Crystal record: CuGaSn (R-3m)

The starting structure is a calculated one from the Alexandria database (agm003061242).

Structure relaxed by r2SCAN in our DFT code. Relaxed separately: PBEsol (our DFT code) and the machine-learned potential PET-OMAD-S.

Computing times, on virtual CPUs of a shared AMD EPYC server
Method | k-points | One run
r2SCAN (our DFT code) | 11×11×11 | 98 s on 1 CPU
r2SCAN (GPAW) | 11×11×11 | not given
PBEsol (our DFT code) | 11×11×11 | 49 s on 1 CPU
TASK (VASP) | 11×11×11 | not given
r2SCAN+rVV10 (our DFT code) | 11×11×11 | 45 s on 1 CPU
HISS (our DFT code) | 10×10×10 | 39 s on 16 CPUs
HSE06 (our DFT code) | 10×10×10 | 42 s on 16 CPUs
PET-OMAD-S | n/a | under 1 s on 1 CPU
One run is the wall time to compute the 6-atom cell from scratch, at fixed geometry with those k-points, plus any analysis of its bands, orbitals and charges, which differs between methods.

The density of states is a broadened average over interpolated bands, and can be 20% or more from the value at the Fermi level itself.

The crystal is trigonal (R-3m). Its primitive cell in POSCAR format:
CuGaSn
1.0
-4.3117 0 0
2.1559 -3.7341 0
2.1559 1.2447 7.0688
Cu Ga Sn
2 2 2
Direct
0.4907 0.2453 0.736
0.5093 0.7547 0.264
0.2582 0.1291 0.3873
0.7418 0.8709 0.6127
0.7597 0.3798 0.1395
0.2403 0.6202 0.8605

Property | r2SCAN | PBEsol | PET-OMAD-S
Formation energy (eV/atom) | 0.012 | −0.045 | −0.037
Volume per atom (Å³) | 18.97 | 18.75 | 18.83
Bulk modulus (GPa) | n/a | 80 | 71
Density of states at E_F (states/eV per atom) | 0.34 | 0.37 | n/a
Highest phonon at Γ (cm⁻¹) | n/a | 185 | 183

It has no band gap in r2SCAN. It has none in HISS or HSE06 either.

At 0 K, PBEsol finds no imaginary vibration at the zone centre.